Relaxed structures: Cd3Hg3S5Se

One point defect at a time was put into Cd3Hg3S5Se: Cd vacancy (site 2 of 3); Cd vacancy (site 3 of 3); S interstitial. The perfect cell has 36 atoms. Its lattice was held, and the atoms relaxed.

Cd3Hg3S5Se (P1), relaxed in r2SCAN:
36
Lattice="-1.9315 4.2111 8.1903 -7.2064 2.1056 -8.1816 -9.1379 -6.3167 0.0087" pbc="T T T"
Hg -10.509 -0.001 -6.862
Cd -14.065 -2.105 -5.45
Se -12.521 -4.211 -5.115
Se -12.521 0 -5.115
Cd -8.191 -2.105 -4.076
Cd -8.191 2.106 -4.076
S -15.922 -2.105 -3.713
S -6.784 0 -3.722
Hg -11.516 -4.212 -2.655
Hg -11.516 -0.001 -2.655
S -10.079 -2.106 -2.364
S -10.079 2.105 -2.364
Cd -14.893 -2.105 -1.367
Cd -5.755 0.001 -1.375
S -4.354 -2.105 -1.026
S -13.492 0.001 -1.018
S -4.354 2.106 -1.026
Hg -9.095 -2.106 0.003
Hg -18.233 -0.001 0.011
Hg -9.095 2.105 0.003
S -7.668 -4.211 0.323
S -7.668 0 0.323
S -7.668 4.211 0.323
Hg -12.44 -0.001 1.328
Hg -3.302 2.105 1.32
S -11.013 -2.106 1.717
S -1.875 0 1.709
S -11.013 2.105 1.717
Cd -6.858 0 2.732
Cd -6.858 4.211 2.732
Se -5.314 2.106 3.067
Cd -10.123 -2.105 4.114
S -8.715 0 4.468
Hg -4.31 2.105 5.527
S -12.01 -2.106 5.827
Cd -7.687 0.001 6.815

Cd3Hg3S5Se (P1), relaxed in PBEsol:
36
Lattice="-1.9151 4.1735 8.1193 -7.1414 2.0868 -8.1098 -9.0564 -6.2603 0.0095" pbc="T T T"
Hg -10.413 0 -6.802
Cd -13.942 -2.086 -5.4
Se -12.408 -4.173 -5.069
Se -12.408 0 -5.069
Cd -8.119 -2.087 -4.041
Cd -8.119 2.087 -4.041
S -15.782 -2.087 -3.678
S -6.725 0 -3.688
Hg -11.412 -4.174 -2.63
Hg -11.412 0 -2.63
S -9.99 -2.087 -2.341
S -9.99 2.087 -2.341
Cd -14.759 -2.086 -1.353
Cd -5.703 0.001 -1.363
S -4.313 -2.086 -1.017
S -13.369 0.001 -1.007
S -4.313 2.087 -1.017
Hg -9.012 -2.087 0.005
Hg -18.068 -0.001 0.014
Hg -9.012 2.086 0.005
S -7.6 -4.174 0.32
S -7.6 0 0.32
S -7.6 4.173 0.32
Hg -12.328 0 1.318
Hg -3.272 2.086 1.308
S -10.915 -2.087 1.701
S -1.858 0 1.692
S -10.915 2.087 1.701
Cd -6.801 0 2.709
Cd -6.801 4.174 2.709
Se -5.267 2.087 3.04
Cd -10.035 -2.087 4.078
S -8.64 0 4.431
Hg -4.271 2.086 5.48
S -11.905 -2.087 5.779
Cd -7.618 0.001 6.757

Cd3Hg3S5Se (P1), relaxed in r2SCAN+D3(BJ)-ATM:
36
Lattice="-1.9243 4.1948 8.1586 -7.1762 2.0974 -8.1492 -9.1005 -6.2922 0.0094" pbc="T T T"
Hg -10.464 -0.001 -6.835
Cd -14.009 -2.097 -5.426
Se -12.469 -4.194 -5.094
Se -12.469 0.001 -5.094
Cd -8.158 -2.097 -4.06
Cd -8.158 2.098 -4.06
S -15.858 -2.097 -3.696
S -6.758 0 -3.706
Hg -11.469 -4.196 -2.644
Hg -11.469 -0.001 -2.644
S -10.038 -2.098 -2.353
S -10.038 2.097 -2.353
Cd -14.831 -2.097 -1.36
Cd -5.731 0.001 -1.37
S -4.336 -2.097 -1.022
S -13.437 0.001 -1.012
S -4.336 2.098 -1.022
Hg -9.056 -2.098 0.003
Hg -18.157 -0.001 0.013
Hg -9.056 2.097 0.003
S -7.635 -4.195 0.322
S -7.635 0 0.322
S -7.635 4.194 0.322
Hg -12.388 -0.001 1.324
Hg -3.288 2.097 1.315
S -10.967 -2.098 1.711
S -1.866 0 1.702
S -10.967 2.097 1.711
Cd -6.832 0 2.723
Cd -6.832 4.195 2.723
Se -5.293 2.098 3.055
Cd -10.083 -2.097 4.099
S -8.682 0 4.453
Hg -4.293 2.097 5.506
S -11.962 -2.098 5.805
Cd -7.655 0.001 6.789

A neutral Cd vacancy (site 2 of 3) in Cd3Hg3S5Se (P1), 36-atom cell, relaxed in r2SCAN:
35
Lattice="-1.9315 4.2111 8.1903 -7.2064 2.1056 -8.1816 -9.1379 -6.3167 0.0087" pbc="T T T"
Hg -10.611 0.048 -6.709
Se -12.679 -3.957 -5.168
Se -12.674 -0.257 -5.147
Cd -8.179 -2.111 -4.081
Cd -8.114 2.178 -4.07
S -15.824 -2.107 -3.771
S -6.763 0.003 -3.729
Hg -11.553 -4.216 -2.822
Hg -11.579 0.004 -2.781
S -10.085 -2.108 -2.357
S -10.082 2.08 -2.388
Cd -14.924 -2.101 -1.431
Cd -5.74 0.005 -1.368
S -4.335 -2.11 -0.992
S -13.468 -0.009 -1.005
S -4.325 2.115 -1.038
Hg -9.016 -6.209 -0.002
Hg -9.02 -2.212 -0.013
Hg -9.145 2.094 0.023
S -7.676 -0.008 0.334
S -7.694 4.211 0.317
S -7.591 -4.21 0.464
Hg -3.26 2.116 1.305
Hg -12.55 -0.041 1.434
S -11.003 -2.079 1.716
S -1.867 -0.016 1.703
S -11.047 2.104 1.724
Cd -6.8 -0.084 2.747
Cd -6.812 4.299 2.723
Se -5.304 2.111 3.066
Cd -10.046 -2.177 4.122
S -8.69 -0.008 4.475
Hg -4.299 2.109 5.563
S -12.009 -2.078 5.815
Cd -7.717 -0.013 6.864

A neutral Cd vacancy (site 2 of 3) in Cd3Hg3S5Se (P1), 36-atom cell, relaxed in PBEsol:
35
Lattice="-1.9151 4.1735 8.1193 -7.1414 2.0868 -8.1098 -9.0564 -6.2603 0.0095" pbc="T T T"
Hg -10.517 0.037 -6.655
Se -12.583 -3.884 -5.13
Se -12.576 -0.289 -5.106
Cd -8.104 -2.092 -4.043
Cd -8.039 2.166 -4.03
S -15.654 -2.086 -3.762
S -6.7 0.006 -3.699
Hg -11.448 -4.178 -2.803
Hg -11.467 0.003 -2.763
S -9.989 2.064 -2.362
S -9.992 -2.092 -2.333
Cd -14.792 -2.078 -1.422
Cd -5.69 0.004 -1.356
S -4.296 -2.094 -0.982
S -13.343 -0.007 -0.999
S -4.285 2.098 -1.034
Hg -8.945 -6.152 0.01
Hg -8.949 -2.193 0.001
Hg -9.051 2.076 0.025
S -7.607 -0.012 0.334
S -7.622 4.178 0.312
S -7.515 -4.172 0.486
Hg -3.242 2.095 1.293
Hg -12.44 -0.033 1.419
S -10.913 -2.061 1.706
S -1.857 -0.017 1.693
S -10.947 2.084 1.708
Cd -6.734 -0.098 2.728
Cd -6.743 4.275 2.699
Se -5.264 2.091 3.04
Cd -9.959 -2.165 4.092
S -8.613 -0.012 4.438
Hg -4.261 2.092 5.511
S -11.901 -2.058 5.771
Cd -7.658 -0.015 6.809

A neutral Cd vacancy (site 2 of 3) in Cd3Hg3S5Se (P1), 36-atom cell, relaxed in r2SCAN+D3(BJ)-ATM:
35
Lattice="-1.9243 4.1948 8.1586 -7.1762 2.0974 -8.1492 -9.1005 -6.2922 0.0094" pbc="T T T"
Hg -10.579 0.048 -6.671
Se -12.647 -3.919 -5.153
Se -12.643 -0.281 -5.126
Cd -8.145 -2.104 -4.063
Cd -8.072 2.174 -4.058
S -15.734 -2.098 -3.781
S -6.732 0.002 -3.717
Hg -11.509 -4.199 -2.822
Hg -11.532 0.004 -2.776
S -10.037 2.07 -2.384
S -10.042 -2.101 -2.343
Cd -14.859 -2.092 -1.436
Cd -5.717 0.005 -1.363
S -4.317 -2.102 -0.984
S -13.41 -0.008 -0.999
S -4.305 2.107 -1.036
Hg -8.976 -6.179 -0.002
Hg -8.98 -2.209 -0.008
Hg -9.111 2.084 0.023
S -7.644 -0.008 0.336
S -7.66 4.193 0.305
S -7.551 -4.194 0.497
Hg -3.246 2.109 1.299
Hg -12.506 -0.04 1.438
S -10.96 -2.067 1.712
S -1.861 -0.02 1.695
S -11.006 2.096 1.718
Cd -6.771 -0.09 2.743
Cd -6.782 4.286 2.705
Se -5.283 2.103 3.055
Cd -9.999 -2.173 4.107
S -8.654 -0.008 4.468
Hg -4.281 2.102 5.546
S -11.958 -2.065 5.791
Cd -7.69 -0.013 6.852

A neutral Cd vacancy (site 3 of 3) in Cd3Hg3S5Se (P1), 36-atom cell, relaxed in r2SCAN:
35
Lattice="-1.9315 4.2111 8.1903 -7.2064 2.1056 -8.1816 -9.1379 -6.3167 0.0087" pbc="T T T"
Hg -10.449 0.11 -6.847
Cd -14.156 -2.108 -5.406
Se -12.509 -0.025 -5.113
Cd -8.146 -2.053 -4.069
S -15.966 -2.166 -3.709
S -6.836 0.051 -3.723
Hg -11.548 -4.213 -2.656
Hg -11.441 0.122 -2.636
S -9.938 2.111 -2.487
S -10.098 -2.102 -2.378
Cd -14.927 -2.094 -1.431
Cd -5.79 -0.002 -1.448
S -4.332 -2.098 -1.018
S -13.464 -0.001 -1.027
S -4.361 2.106 -1.001
Hg -9.159 2.131 -0.103
Hg -9.097 -2.098 -0.005
Hg -0.082 -0.024 0.034
S -7.686 -4.231 0.322
S -7.678 0.017 0.328
S -7.674 4.218 0.328
Hg -12.422 -0.004 1.332
Hg -3.236 1.992 1.32
S -11.02 -2.121 1.725
S -11.017 2.116 1.704
S -1.816 -0.002 1.845
Cd -6.838 0.006 2.738
Cd -6.951 4.21 2.779
Se -14.463 -0.002 3.059
Se -5.297 2.132 3.072
Cd -10.069 -2.165 4.137
S -8.712 0 4.468
Hg -4.256 1.982 5.553
S -12.032 -2.114 5.819
Cd -7.683 0.002 6.826

A neutral Cd vacancy (site 3 of 3) in Cd3Hg3S5Se (P1), 36-atom cell, relaxed in PBEsol:
35
Lattice="-1.9151 4.1735 8.1193 -7.1414 2.0868 -8.1098 -9.0564 -6.2603 0.0095" pbc="T T T"
Hg -10.355 0.104 -6.793
Cd -14.035 -2.086 -5.347
Se -12.422 -4.176 -5.085
Se -12.394 -0.027 -5.067
Cd -8.065 -2.031 -4.032
S -15.847 -2.174 -3.677
S -6.797 0.079 -3.693
Hg -11.439 -4.176 -2.631
Hg -11.338 0.117 -2.611
S -9.841 2.092 -2.466
S -10.004 -2.083 -2.355
Cd -14.797 -2.074 -1.424
Cd -5.738 -0.006 -1.443
S -4.291 -2.079 -1.013
S -13.343 -0.003 -1.018
S -4.323 2.087 -0.997
Hg -9.074 2.109 -0.094
Hg -9.016 -2.08 0
Hg -0.073 -0.022 0.036
S -7.617 -4.193 0.325
S -7.607 0.017 0.323
S -7.606 4.18 0.326
Hg -12.314 -0.003 1.322
Hg -3.214 1.979 1.304
S -10.923 -2.103 1.711
S -10.918 2.097 1.691
S -1.801 -0.001 1.831
Cd -6.774 0.006 2.714
Cd -6.896 4.17 2.761
Se -5.248 2.117 3.047
Cd -9.972 -2.149 4.102
S -8.634 0 4.43
Hg -4.212 1.971 5.506
S -11.92 -2.095 5.77
Cd -7.614 0.001 6.769

A neutral Cd vacancy (site 3 of 3) in Cd3Hg3S5Se (P1), 36-atom cell, relaxed in r2SCAN+D3(BJ)-ATM:
35
Lattice="-1.9243 4.1948 8.1586 -7.1762 2.0974 -8.1492 -9.1005 -6.2922 0.0094" pbc="T T T"
Hg -10.403 0.117 -6.817
S -8.974 2.094 -6.272
Cd -14.109 -2.105 -5.377
Se -12.463 -0.03 -5.095
Cd -8.11 -2.038 -4.06
S -15.923 -2.186 -3.692
S -6.831 0.08 -3.711
Hg -11.501 -4.197 -2.644
Hg -11.386 0.13 -2.63
S -9.869 2.103 -2.506
S -10.056 -2.093 -2.372
Cd -5.768 -0.001 -1.45
Cd -14.865 -2.088 -1.429
S -4.31 -2.086 -1.015
S -13.405 -0.002 -1.03
S -4.341 2.097 -0.989
Hg -9.117 2.123 -0.117
Hg -9.06 -2.091 -0.007
Hg -0.091 -0.024 0.047
S -7.655 -4.216 0.322
S -7.645 0.017 0.324
S -7.641 4.204 0.327
Hg -12.369 -0.006 1.325
Hg -3.22 1.976 1.324
S -10.973 -2.115 1.723
S -10.967 2.109 1.687
Cd -6.812 0.006 2.728
Cd -6.933 4.198 2.774
Se -14.403 -0.002 3.046
Se -5.28 2.129 3.064
Cd -10.026 -2.163 4.128
S -8.681 0.001 4.453
Hg -4.232 1.966 5.533
S -11.983 -2.107 5.806
Cd -7.65 0.003 6.801

A neutral S interstitial in Cd3Hg3S5Se (P1), 36-atom cell, relaxed in r2SCAN:
37
Lattice="-1.9315 4.2111 8.1903 -7.2064 2.1056 -8.1816 -9.1379 -6.3167 0.0087" pbc="T T T"
Cd -14.141 -2.268 -5.466
S -11.114 0.451 -5.061
Se -12.498 -4.242 -5.035
Se -13.191 -0.026 -4.411
Cd -8.458 -1.937 -4.192
Cd -8.265 2.063 -4.199
S -6.821 -0.005 -3.844
S -16.007 -2.143 -3.718
Hg -11.517 -4.2 -2.558
S -10.155 -2.05 -2.296
S -9.957 2.091 -2.262
Hg -11.466 0.123 -1.943
Cd -5.83 0.022 -1.521
Cd -14.864 -2.136 -1.436
S -4.397 2.06 -1.032
S -13.634 -0.001 -0.771
Hg -9.092 -2.16 0.035
Hg -18.1 -0.002 -0.019
Hg -8.989 2.098 0.195
S -7.577 -4.181 0.296
S -7.614 -0.066 0.301
S -7.58 4.198 0.313
Hg -3.841 -2.067 0.812
Hg -3.27 1.909 1.289
Hg -12.305 -0.014 1.568
S -1.752 -0.04 1.561
S -11.075 2.155 1.569
S -11.05 -2.2 1.682
Cd -6.79 4.171 2.722
Cd -7.045 0.075 2.757
Se -5.297 2.027 3.018
Cd -10.141 -2.113 4.054
S -8.972 0.119 4.412
Hg -4.054 2.064 5.36
S -11.979 -2.083 5.816
Cd -7.757 -0.077 6.626
S -6.342 2.068 6.718

A neutral S interstitial in Cd3Hg3S5Se (P1), 36-atom cell, relaxed in PBEsol:
37
Lattice="-1.9151 4.1735 8.1193 -7.1414 2.0868 -8.1098 -9.0564 -6.2603 0.0095" pbc="T T T"
Hg -10.849 0.009 -7.289
Cd -13.993 -2.239 -5.426
Se -12.39 -4.221 -5.002
S -10.993 0.544 -5.006
Se -13.065 -0.022 -4.361
Cd -8.371 -1.908 -4.153
Cd -8.17 2.063 -4.134
S -6.755 0.003 -3.785
S -15.842 -2.106 -3.685
Hg -11.424 -4.194 -2.552
S -10.05 -2.073 -2.276
S -9.897 2.071 -2.259
Hg -11.347 0.055 -1.988
Cd -5.767 0.018 -1.476
Cd -14.736 -2.113 -1.411
S -4.351 2.048 -1.015
S -13.502 0.004 -0.785
Hg -9.001 -2.141 0.045
Hg -17.957 -0.017 -0.002
Hg -8.94 2.083 0.143
S -7.522 -4.161 0.293
S -7.569 -0.054 0.295
S -7.524 4.154 0.314
Hg -3.228 1.931 1.279
Hg -12.223 -0.01 1.506
S -1.752 -0.034 1.577
S -10.988 2.146 1.564
S -10.945 -2.163 1.675
Cd -6.998 0.058 2.726
Cd -6.747 4.117 2.703
Se -5.259 1.995 2.976
Cd -10.052 -2.087 4.033
S -8.895 0.126 4.381
Hg -4.064 2.047 5.31
S -11.876 -2.082 5.778
Cd -7.692 -0.069 6.576
S -6.287 2.048 6.682

A neutral S interstitial in Cd3Hg3S5Se (P1), 36-atom cell, relaxed in r2SCAN+D3(BJ)-ATM:
37
Lattice="-1.9243 4.1948 8.1586 -7.1762 2.0974 -8.1492 -9.1005 -6.2922 0.0094" pbc="T T T"
Cd -14.079 -2.261 -5.449
Se -12.444 -4.227 -5.002
S -11.065 0.444 -5.035
Se -13.135 -0.035 -4.37
Cd -8.452 -1.916 -4.184
Cd -8.234 2.045 -4.203
S -6.794 -0.013 -3.839
S -15.948 -2.142 -3.712
Hg -11.457 -4.156 -2.53
S -10.139 -2 -2.292
S -9.891 2.096 -2.245
Hg -11.446 0.201 -1.905
Cd -5.806 0.01 -1.526
Cd -14.799 -2.14 -1.445
S -4.382 2.04 -1.028
S -13.601 -0.007 -0.749
Hg -9.068 -2.147 0.012
Hg -18.002 0.001 -0.018
Hg -8.929 2.078 0.22
S -7.543 -4.15 0.293
S -7.569 -0.079 0.306
S -7.537 4.179 0.312
Hg -3.834 -2.067 0.807
Hg -3.264 1.878 1.288
S -1.746 -0.066 1.533
S -11.039 2.146 1.545
Hg -12.249 -0.028 1.582
S -11.009 -2.209 1.669
Cd -6.75 4.147 2.713
Cd -7.014 0.067 2.757
Se -5.267 2.009 3.02
Cd -10.097 -2.105 4.03
S -8.953 0.13 4.386
Hg -4.018 2.074 5.357
S -11.921 -2.055 5.797
Cd -7.734 -0.083 6.586
S -6.313 2.049 6.681
